Relaxed structures: RhCoPt2

Films of RhCoPt2 with (010) faces were cut to different thicknesses. Each has the bulk's composition, and bare surfaces. Indices refer to the conventional cell of the ordered crystal (C2/m). On the hexagonal axes of the simpler crystal in which Co and Rh aren't told apart, (010) is of the type {11-20}. The in-plane lattice was held at the bulk's, and all atoms relaxed.

The (010) surface of RhCoPt2 (C2/m), 4.0 Å film, spin-polarized, relaxed in PBEsol:
12
Lattice="4.661 -0.0001 0 -1.5968 8.7532 0 0 0 15.6945" pbc="T T F"
Pt 3.12 2.223 6.548
Pt -0.056 6.53 6.548
Rh 1.532 4.377 6.607
Co 0 0 6.713
Rh 2.331 0 7.847
Pt 0.766 2.155 7.847
Co -0.798 4.377 7.847
Pt 2.299 6.598 7.847
Co 0 0 8.982
Pt 3.12 2.223 9.146
Rh 1.532 4.377 9.087
Pt -0.056 6.53 9.146

The (010) surface of RhCoPt2 (C2/m), 5.4 Å film, spin-polarized, relaxed in PBEsol:
16
Lattice="4.661 -0.0001 0 -1.5968 8.7532 0 0 0 17.0418" pbc="T T F"
Pt 3.104 2.216 6.559
Rh 1.532 4.377 6.617
Pt -0.04 6.537 6.559
Co 0 0 6.833
Pt 0.757 2.175 7.738
Pt 2.307 6.579 7.738
Rh 2.331 0 7.787
Co -0.798 4.377 7.769
Co 0 0 9.273
Pt 3.106 2.202 9.304
Rh 1.532 4.377 9.255
Pt -0.042 6.551 9.304
Co -0.798 4.377 10.209
Rh 2.331 0 10.424
Pt 0.758 2.161 10.483
Pt 2.306 6.592 10.483

The (010) surface of RhCoPt2 (C2/m), 6.7 Å film, spin-polarized, relaxed in PBEsol:
20
Lattice="4.661 -0.0001 0 -1.5968 8.7532 0 0 0 18.3891" pbc="T T F"
Pt 3.113 2.239 6.569
Rh 1.532 4.377 6.635
Pt -0.048 6.514 6.569
Co 0 0 6.793
Rh 2.331 0 7.78
Pt 0.766 2.157 7.761
Pt 2.299 6.596 7.761
Co -0.798 4.377 7.869
Co 0 0 9.195
Pt 3.124 2.192 9.195
Rh 1.532 4.377 9.195
Pt -0.06 6.561 9.195
Co -0.798 4.377 10.52
Rh 2.331 0 10.609
Pt 0.766 2.157 10.628
Pt 2.299 6.596 10.628
Co 0 0 11.596
Pt 3.113 2.239 11.82
Rh 1.532 4.377 11.754
Pt -0.048 6.514 11.82

The (010) surface of RhCoPt2 (C2/m), 8.1 Å film, spin-polarized, relaxed in PBEsol:
24
Lattice="4.661 -0.0001 0 -1.5968 8.7532 0 0 0 19.7364" pbc="T T F"
Pt 3.108 2.231 6.545
Pt -0.044 6.522 6.545
Rh 1.532 4.377 6.653
Co 0 0 6.81
Rh 2.331 0 7.809
Pt 0.758 2.157 7.775
Co -0.798 4.377 7.841
Pt 2.306 6.596 7.775
Co 0 0 9.235
Pt 3.115 2.222 9.198
Rh 1.532 4.377 9.226
Pt -0.051 6.531 9.198
Rh 2.331 0 10.51
Pt 0.747 2.155 10.538
Co -0.798 4.377 10.502
Pt 2.317 6.598 10.538
Co 0 0 11.895
Rh 1.532 4.377 11.928
Pt 3.104 2.219 11.961
Pt -0.04 6.534 11.961
Co -0.798 4.377 12.926
Rh 2.331 0 13.083
Pt 0.754 2.145 13.191
Pt 2.31 6.608 13.191
